Relaxed structures: BePbF4

Hydrostatic pressure was applied to BePbF4. The atoms and the lattice relaxed at each pressure.

BePbF4 (Pnma), unstable to distortion according to a learned potential, relaxed in rev-vdW-DF2 (Quantum ESPRESSO):
{"group": "Pnma", "cell": {"a": 8.988, "b": 5.389, "c": 7.244}, "sites": [["Be", "4c", 0.0716, 0.25, 0.7569], ["F", "4c", 0.1666, 0.25, 0.5742], ["F", "4c", 0.1952, 0.25, 0.9127], ["F", "8d", 0.0192, 0.5067, 0.2296], ["Pb", "4c", 0.2293, 0.25, 0.2492]]}

BePbF4 (Pnma), at 0.5 GPa, relaxed in rev-vdW-DF2 (Quantum ESPRESSO):
{"group": "Pnma", "cell": {"a": 8.842, "b": 5.388, "c": 7.154}, "sites": [["Be", "4c", 0.067, 0.25, 0.7623], ["F", "4c", 0.1485, 0.25, 0.5671], ["F", "4c", 0.2039, 0.25, 0.9057], ["F", "8d", 0.0233, 0.5069, 0.212], ["Pb", "4c", 0.2353, 0.25, 0.2492]]}

BePbF4 (Pnma), at 1 GPa, relaxed in rev-vdW-DF2 (Quantum ESPRESSO):
{"group": "Pnma", "cell": {"a": 8.734, "b": 5.389, "c": 7.083}, "sites": [["Be", "4c", 0.0633, 0.25, 0.7639], ["F", "4c", 0.1397, 0.25, 0.5634], ["F", "4c", 0.2061, 0.25, 0.9028], ["F", "8d", 0.0271, 0.5073, 0.2056], ["Pb", "4c", 0.2411, 0.25, 0.2497]]}

BePbF4 (Pnma), at 2 GPa, relaxed in rev-vdW-DF2 (Quantum ESPRESSO):
{"group": "Pnma", "cell": {"a": 8.547, "b": 5.399, "c": 6.947}, "sites": [["Be", "4c", 0.0562, 0.25, 0.7654], ["F", "4c", 0.125, 0.25, 0.5567], ["F", "4c", 0.2075, 0.25, 0.8985], ["F", "8d", 0.0348, 0.5085, 0.197], ["Pb", "4c", 0.2483, 0.75, 0.7511]]}
